Relaxed structures: Au7AgIn2Sn2

In Au7AgIn2Sn2, one Sn atom in 4 was replaced by Al, Sb or Bi. All runs used one cell of 24 atoms, in which the atoms and the lattice relaxed.

Au7AgIn2Sn2 (C2/m), relaxed in r2SCAN:
{"group": "C2/m", "cell": {"a": 5.603, "b": 5.602, "c": 17.343, "beta": 99.28}, "sites": [["Ag", "2a", 0, 0, 0], ["Au", "2b", 0, 0.5, 0], ["Au", "4i", 0.2026, 0.5, 0.4051], ["Au", "8j", 0.1851, 0.25, 0.8695], ["In", "4i", 0.124, 0.5, 0.2487], ["Sn", "4i", 0.2156, 0, 0.431]]}

Au7AgIn2Sn2 (C2/m), relaxed in HSE06:
{"group": "C2/m", "cell": {"a": 5.608, "b": 5.608, "c": 17.431, "beta": 99.25}, "sites": [["Ag", "2a", 0, 0, 0], ["Au", "2b", 0, 0.5, 0], ["Au", "4i", 0.2021, 0.5, 0.4041], ["Au", "8j", 0.1853, 0.25, 0.8704], ["In", "4i", 0.124, 0.5, 0.2483], ["Sn", "4i", 0.2161, 0, 0.4322]]}

Al substituting for Sn in Au7AgIn2Sn2 (C2/m), 1 in 4, relaxed in r2SCAN:
24
Lattice="5.554 0 -0.2225 0 -5.5581 0 -0.6829 2.779 -17.1513" pbc="T T T"
Au 4.87 0 -17.369
Ag 4.869 2.779 -17.37
Au 2.093 -2.779 -17.255
Ag 2.093 0 -17.259
Au 3.573 -1.39 -15.054
Au 3.573 1.39 -15.054
Au 0.795 -1.39 -14.943
Au 0.795 1.39 -14.943
In 2.266 -2.779 -12.96
In -0.512 0 -12.848
Au 2.375 -2.779 -10.295
Au -0.402 0 -10.179
Sn 2.391 0 -9.904
Al -0.383 -2.779 -9.701
Sn 2.484 -2.779 -7.532
Sn -0.292 0 -7.413
Au 2.504 0 -7.057
Au -0.277 -2.779 -7.033
In 5.38 -2.779 -4.538
In 2.603 0 -4.391
Au 4.075 -4.167 -2.422
Au 4.075 -1.391 -2.422
Au 1.294 -4.167 -2.31
Au 1.294 -1.391 -2.31

Al substituting for Sn in Au7AgIn2Sn2 (C2/m), 1 in 4, relaxed in HSE06:
24
Lattice="5.5557 0 -0.2236 0 -5.5589 0 -0.684 2.7795 -17.2596" pbc="T T T"
Ag 4.871 -2.779 -17.48
Au 4.871 0 -17.479
Au 2.093 -2.779 -17.363
Ag 2.093 0 -17.367
Au 3.573 -1.39 -15.166
Au 3.573 1.39 -15.166
Au 0.794 -1.39 -15.054
Au 0.794 1.39 -15.054
In 2.267 -2.779 -13.052
In -0.511 0 -12.939
Au 2.371 -2.779 -10.38
Au -0.404 0 -10.263
Al 5.169 -2.779 -9.957
Sn 2.391 0 -9.944
Sn 2.482 -2.779 -7.608
Sn -0.294 0 -7.488
Au -0.278 -2.779 -7.052
Au 2.505 0 -7.084
In 5.382 -2.779 -4.556
In 2.604 0 -4.411
Au 4.077 -4.168 -2.42
Au 4.077 -1.391 -2.42
Au 1.296 -4.168 -2.308
Au 1.296 -1.391 -2.308

Sb substituting for Sn in Au7AgIn2Sn2 (C2/m), 1 in 4, relaxed in r2SCAN:
24
Lattice="5.6145 0 -0.2224 0 -5.6178 0 -0.6887 2.8089 -17.0465" pbc="T T T"
Ag 4.921 2.809 -17.267
Au 3.606 -1.404 -14.987
Au 3.606 1.404 -14.987
Au 0.799 -1.405 -14.876
Au 0.799 1.405 -14.876
In 5.091 0 -13.026
In 2.283 -2.809 -12.914
Au 2.407 -2.809 -10.24
Au -0.4 0 -10.131
Sn 2.422 0 -9.866
Sb -0.381 -2.809 -9.637
Sn 2.517 -2.809 -7.464
Sn -0.29 0 -7.357
Au 2.534 0 -7.047
Au -0.271 -2.809 -6.876
In 2.637 0 -4.359
In -0.17 -2.809 -4.233
Au 4.119 -4.214 -2.396
Au 4.119 -1.404 -2.396
Au 1.312 -4.214 -2.285
Au 1.312 -1.404 -2.285
Au 5.61 -2.809 -0.224
Ag 2.802 -2.809 -0.111
Au 2.802 0 -0.119

Sb substituting for Sn in Au7AgIn2Sn2 (C2/m), 1 in 4, relaxed in PBEsol:
24
Lattice="5.5607 0 -0.2219 0 -5.5654 0 -0.6799 2.7827 -16.9493" pbc="T T T"
Ag 4.876 2.783 -17.169
Au 3.573 -1.391 -14.931
Au 3.573 1.391 -14.931
Au 0.794 -1.392 -14.82
Au 0.794 1.392 -14.82
In 5.045 0 -12.967
In 2.265 -2.783 -12.856
Au 2.384 -2.783 -10.199
Au -0.397 0 -10.09
Sn 2.399 0 -9.806
Sb -0.377 -2.783 -9.579
Sn 2.494 -2.783 -7.427
Sn -0.286 0 -7.32
Au 2.512 0 -6.99
Au -0.267 -2.783 -6.826
In 5.391 -2.783 -4.416
In 2.61 0 -4.319
Au 4.08 -4.174 -2.353
Au 4.08 -1.391 -2.353
Au 1.3 -4.175 -2.242
Au 1.3 -1.391 -2.242
Au 5.556 -2.783 -0.223
Ag 2.776 -2.783 -0.11
Au 2.776 0 -0.117

Sb substituting for Sn in Au7AgIn2Sn2 (C2/m), 1 in 4, relaxed in HSE06:
24
Lattice="5.6105 0 -0.2243 0 -5.6173 0 -0.6873 2.8086 -17.1651" pbc="T T T"
Au 3.607 -1.405 -15.11
Au 3.607 1.405 -15.11
Au 0.803 -1.405 -14.998
Au 0.803 1.405 -14.998
In 5.092 0 -13.127
In 2.287 -2.809 -13.014
Au 2.401 -2.809 -10.334
Au -0.405 0 -10.226
Sn 2.417 0 -9.919
Sb -0.382 -2.809 -9.653
Sn 2.512 -2.809 -7.546
Sn -0.294 0 -7.441
Au 2.53 0 -7.078
Au -0.272 -2.809 -6.895
In 5.439 -2.809 -4.475
In 2.633 0 -4.382
Au 4.117 -4.213 -2.395
Au 4.117 -1.404 -2.395
Au 1.312 -4.214 -2.283
Au 1.312 -1.404 -2.283
Au 5.608 -2.809 -0.225
Ag 5.608 0 -0.223
Ag 2.803 -2.809 -0.111
Au 2.802 0 -0.121

Bi substituting for Sn in Au7AgIn2Sn2 (C2/m), 1 in 4, relaxed in r2SCAN:
24
Lattice="5.6386 0 -0.2264 0 -5.646 0 -0.6797 2.823 -17.0408" pbc="T T T"
Ag 4.955 2.823 -17.265
Au 3.633 -1.411 -15.002
Au 3.633 1.411 -15.002
Au 0.814 -1.412 -14.888
Au 0.814 1.412 -14.888
In 5.124 0 -13.055
In 2.306 -2.823 -12.942
Au 2.42 -2.823 -10.272
Au -0.399 0 -10.159
Sn 2.437 0 -9.856
Bi -0.38 -2.823 -9.661
Sn 2.533 -2.823 -7.465
Sn -0.286 0 -7.354
Au 2.55 0 -7.036
Au -0.266 -2.823 -6.826
In 5.47 -2.823 -4.417
In 2.649 0 -4.343
Au 4.136 -4.237 -2.378
Au 4.136 -1.409 -2.378
Au 1.321 -4.237 -2.264
Au 1.321 -1.409 -2.264
Au 5.635 -2.823 -0.226
Ag 2.815 -2.823 -0.112
Au 2.815 0 -0.115

Bi substituting for Sn in Au7AgIn2Sn2 (C2/m), 1 in 4, relaxed in HSE06:
24
Lattice="5.6283 0 -0.2265 0 -5.6352 0 -0.685 2.8176 -17.2101" pbc="T T T"
Au 3.622 -1.409 -15.165
Au 3.622 1.409 -15.165
Au 0.808 -1.409 -15.051
Au 0.808 1.409 -15.051
In 5.111 0 -13.191
In 2.298 -2.818 -13.078
Au 2.408 -2.818 -10.401
Au -0.406 0 -10.292
Sn 2.427 0 -9.931
Bi -0.382 -2.818 -9.696
Sn 2.521 -2.818 -7.571
Sn -0.293 0 -7.465
Au 2.541 0 -7.083
Au -0.269 -2.818 -6.859
In 5.458 -2.818 -4.448
In 2.642 0 -4.381
Au 4.129 -4.228 -2.385
Au 4.129 -1.407 -2.385
Au 1.319 -4.229 -2.272
Au 1.319 -1.406 -2.272
Au 5.626 -2.818 -0.225
Ag 5.626 0 -0.225
Ag 2.812 -2.818 -0.112
Au 2.812 0 -0.117
